Relaxed structures: PbHgTe2

In PbHgTe2 at 1 GPa, every Te atom was replaced by S or Se. Each began in the structure of PbHgTe2, and the atoms and the lattice relaxed at 1 GPa within its symmetry.

PbHgTe2 (R-3m), at 1 GPa, relaxed in LDA (CP2K):
{"group": "R-3m", "cell": {"a": 4.343, "c": 21.043}, "sites": [["Hg", "3b", 0, 0, 0.5], ["Pb", "3a", 0, 0, 0], ["Te", "6c", 0, 0, 0.2454]]}

PbHgS2 (R-3m), at 1 GPa, relaxed in r2SCAN (VASP):
{"group": "R-3m", "cell": {"a": 4.072, "c": 19.533}, "sites": [["Hg", "3b", 0, 0, 0.5], ["Pb", "3a", 0, 0, 0], ["S", "6c", 0, 0, 0.2434]]}

PbHgS2 (R-3m), at 1 GPa, relaxed in PBEsol (VASP):
{"group": "R-3m", "cell": {"a": 4.03, "c": 19.248}, "sites": [["Hg", "3b", 0, 0, 0.5], ["Pb", "3a", 0, 0, 0], ["S", "6c", 0, 0, 0.243]]}

PbHgS2 (R-3m), at 1 GPa, relaxed in LDA (CP2K):
{"group": "R-3m", "cell": {"a": 3.988, "c": 19.009}, "sites": [["Hg", "3b", 0, 0, 0.5], ["Pb", "3a", 0, 0, 0], ["S", "6c", 0, 0, 0.2433]]}

PbHgSe2 (R-3m), at 1 GPa, relaxed in r2SCAN (VASP):
{"group": "R-3m", "cell": {"a": 4.217, "c": 20.281}, "sites": [["Hg", "3b", 0, 0, 0.5], ["Pb", "3a", 0, 0, 0], ["Se", "6c", 0, 0, 0.2437]]}

PbHgSe2 (R-3m), at 1 GPa, relaxed in PBEsol (VASP):
{"group": "R-3m", "cell": {"a": 4.171, "c": 19.978}, "sites": [["Hg", "3b", 0, 0, 0.5], ["Pb", "3a", 0, 0, 0], ["Se", "6c", 0, 0, 0.2435]]}

PbHgSe2 (R-3m), at 1 GPa, relaxed in LDA (CP2K):
{"group": "R-3m", "cell": {"a": 4.118, "c": 19.724}, "sites": [["Hg", "3b", 0, 0, 0.5], ["Pb", "3a", 0, 0, 0], ["Se", "6c", 0, 0, 0.2445]]}
